Relaxed structures: SrAl2PbO6

In SrAl2PbO6 at 1.5 GPa, every Sr atom was replaced by Mg, Ca or Ba. Each began in the structure of SrAl2PbO6, and the atoms and the lattice relaxed at 1.5 GPa within its symmetry.

MgAl2PbO6 (P4/mmm), at 1.5 GPa, relaxed in r2SCAN (VASP):
{"group": "P4/mmm", "cell": {"a": 3.687, "c": 7.468}, "sites": [["Al", "2g", 0, 0, 0.2412], ["Mg", "1c", 0.5, 0.5, 0], ["O", "1a", 0, 0, 0], ["O", "1b", 0, 0, 0.5], ["O", "4i", 0, 0.5, 0.2383], ["Pb", "1d", 0.5, 0.5, 0.5]]}

MgAl2PbO6 (P4/mmm), at 1.5 GPa, relaxed in PBEsol (VASP):
{"group": "P4/mmm", "cell": {"a": 3.697, "c": 7.46}, "sites": [["Al", "2g", 0, 0, 0.2424], ["Mg", "1c", 0.5, 0.5, 0], ["O", "1a", 0, 0, 0], ["O", "1b", 0, 0, 0.5], ["O", "4i", 0, 0.5, 0.2358], ["Pb", "1d", 0.5, 0.5, 0.5]]}

CaAl2PbO6 (P4/mmm), at 1.5 GPa, relaxed in r2SCAN (VASP):
{"group": "P4/mmm", "cell": {"a": 3.724, "c": 7.472}, "sites": [["Al", "2g", 0, 0, 0.2459], ["Ca", "1c", 0.5, 0.5, 0], ["O", "1a", 0, 0, 0], ["O", "1b", 0, 0, 0.5], ["O", "4i", 0, 0.5, 0.2519], ["Pb", "1d", 0.5, 0.5, 0.5]]}

CaAl2PbO6 (P4/mmm), at 1.5 GPa, relaxed in PBEsol (VASP):
{"group": "P4/mmm", "cell": {"a": 3.721, "c": 7.497}, "sites": [["Al", "2g", 0, 0, 0.2458], ["Ca", "1c", 0.5, 0.5, 0], ["O", "1a", 0, 0, 0], ["O", "1b", 0, 0, 0.5], ["O", "4i", 0, 0.5, 0.2494], ["Pb", "1d", 0.5, 0.5, 0.5]]}

BaAl2PbO6 (P4/mmm), at 1.5 GPa, relaxed in r2SCAN (VASP):
{"group": "P4/mmm", "cell": {"a": 3.844, "c": 7.48}, "sites": [["Al", "2g", 0, 0, 0.2557], ["Ba", "1c", 0.5, 0.5, 0], ["O", "1a", 0, 0, 0], ["O", "1b", 0, 0, 0.5], ["O", "4i", 0, 0.5, 0.2704], ["Pb", "1d", 0.5, 0.5, 0.5]]}

BaAl2PbO6 (P4/mmm), at 1.5 GPa, relaxed in PBEsol (VASP):
{"group": "P4/mmm", "cell": {"a": 3.836, "c": 7.483}, "sites": [["Al", "2g", 0, 0, 0.2546], ["Ba", "1c", 0.5, 0.5, 0], ["O", "1a", 0, 0, 0], ["O", "1b", 0, 0, 0.5], ["O", "4i", 0, 0.5, 0.268], ["Pb", "1d", 0.5, 0.5, 0.5]]}
